Relaxed structures: Bi4Ti3O12

Hydrostatic pressure was applied to Bi4Ti3O12. The atoms and the lattice relaxed at each pressure.

Bi4Ti3O12 (I4/mmm), unstable to distortion according to a learned potential, relaxed in r2SCAN (VASP):
{"group": "I4/mmm", "cell": {"a": 3.817, "c": 32.776}, "sites": [["Bi", "4e", 0, 0, 0.2887], ["Bi", "4e", 0, 0, 0.4333], ["O", "4c", 0, 0.5, 0], ["O", "4d", 0, 0.5, 0.25], ["O", "4e", 0, 0, 0.0598], ["O", "4e", 0, 0, 0.1823], ["O", "8g", 0, 0.5, 0.1155], ["Ti", "2a", 0, 0, 0], ["Ti", "4e", 0, 0, 0.1279]]}

Bi4Ti3O12 (I4/mmm), unstable to distortion according to a learned potential, relaxed in PBEsol (VASP):
{"group": "I4/mmm", "cell": {"a": 3.801, "c": 32.625}, "sites": [["Bi", "4e", 0, 0, 0.289], ["Bi", "4e", 0, 0, 0.4336], ["O", "4c", 0, 0.5, 0], ["O", "4d", 0, 0.5, 0.25], ["O", "4e", 0, 0, 0.0598], ["O", "4e", 0, 0, 0.1826], ["O", "8g", 0, 0.5, 0.1155], ["Ti", "2a", 0, 0, 0], ["Ti", "4e", 0, 0, 0.128]]}

Bi4Ti3O12 (I4/mmm), at 2.5 GPa, relaxed in r2SCAN (VASP):
{"group": "I4/mmm", "cell": {"a": 3.804, "c": 32.435}, "sites": [["Bi", "4e", 0, 0, 0.2889], ["Bi", "4e", 0, 0, 0.4331], ["O", "4c", 0, 0.5, 0], ["O", "4d", 0, 0.5, 0.25], ["O", "4e", 0, 0, 0.0602], ["O", "4e", 0, 0, 0.1833], ["O", "8g", 0, 0.5, 0.1161], ["Ti", "2a", 0, 0, 0], ["Ti", "4e", 0, 0, 0.1286]]}

Bi4Ti3O12 (I4/mmm), at 2.5 GPa, relaxed in PBEsol (VASP):
{"group": "I4/mmm", "cell": {"a": 3.788, "c": 32.267}, "sites": [["Bi", "4e", 0, 0, 0.2893], ["Bi", "4e", 0, 0, 0.4334], ["O", "4c", 0, 0.5, 0], ["O", "4d", 0, 0.5, 0.25], ["O", "4e", 0, 0, 0.0602], ["O", "4e", 0, 0, 0.1836], ["O", "8g", 0, 0.5, 0.1161], ["Ti", "2a", 0, 0, 0], ["Ti", "4e", 0, 0, 0.1287]]}

Bi4Ti3O12 (I4/mmm), at 5 GPa, relaxed in r2SCAN (VASP):
{"group": "I4/mmm", "cell": {"a": 3.791, "c": 32.125}, "sites": [["Bi", "4e", 0, 0, 0.2891], ["Bi", "4e", 0, 0, 0.4329], ["O", "4c", 0, 0.5, 0], ["O", "4d", 0, 0.5, 0.25], ["O", "4e", 0, 0, 0.0605], ["O", "4e", 0, 0, 0.1842], ["O", "8g", 0, 0.5, 0.1166], ["Ti", "2a", 0, 0, 0], ["Ti", "4e", 0, 0, 0.1291]]}

Bi4Ti3O12 (I4/mmm), at 5 GPa, relaxed in PBEsol (VASP):
{"group": "I4/mmm", "cell": {"a": 3.775, "c": 31.942}, "sites": [["Bi", "4e", 0, 0, 0.2895], ["Bi", "4e", 0, 0, 0.4332], ["O", "4c", 0, 0.5, 0], ["O", "4d", 0, 0.5, 0.25], ["O", "4e", 0, 0, 0.0606], ["O", "4e", 0, 0, 0.1846], ["O", "8g", 0, 0.5, 0.1166], ["Ti", "2a", 0, 0, 0], ["Ti", "4e", 0, 0, 0.1293]]}

Bi4Ti3O12 (I4/mmm), at 7.5 GPa, relaxed in r2SCAN (VASP):
{"group": "I4/mmm", "cell": {"a": 3.78, "c": 31.839}, "sites": [["Bi", "4e", 0, 0, 0.2893], ["Bi", "4e", 0, 0, 0.4328], ["O", "4c", 0, 0.5, 0], ["O", "4d", 0, 0.5, 0.25], ["O", "4e", 0, 0, 0.0608], ["O", "4e", 0, 0, 0.185], ["O", "8g", 0, 0.5, 0.117], ["Ti", "2a", 0, 0, 0], ["Ti", "4e", 0, 0, 0.1296]]}

Bi4Ti3O12 (I4/mmm), at 7.5 GPa, relaxed in PBEsol (VASP):
{"group": "I4/mmm", "cell": {"a": 3.764, "c": 31.636}, "sites": [["Bi", "4e", 0, 0, 0.2897], ["Bi", "4e", 0, 0, 0.433], ["O", "4c", 0, 0.5, 0], ["O", "4d", 0, 0.5, 0.25], ["O", "4e", 0, 0, 0.0609], ["O", "4e", 0, 0, 0.1856], ["O", "8g", 0, 0.5, 0.1171], ["Ti", "2a", 0, 0, 0], ["Ti", "4e", 0, 0, 0.1299]]}
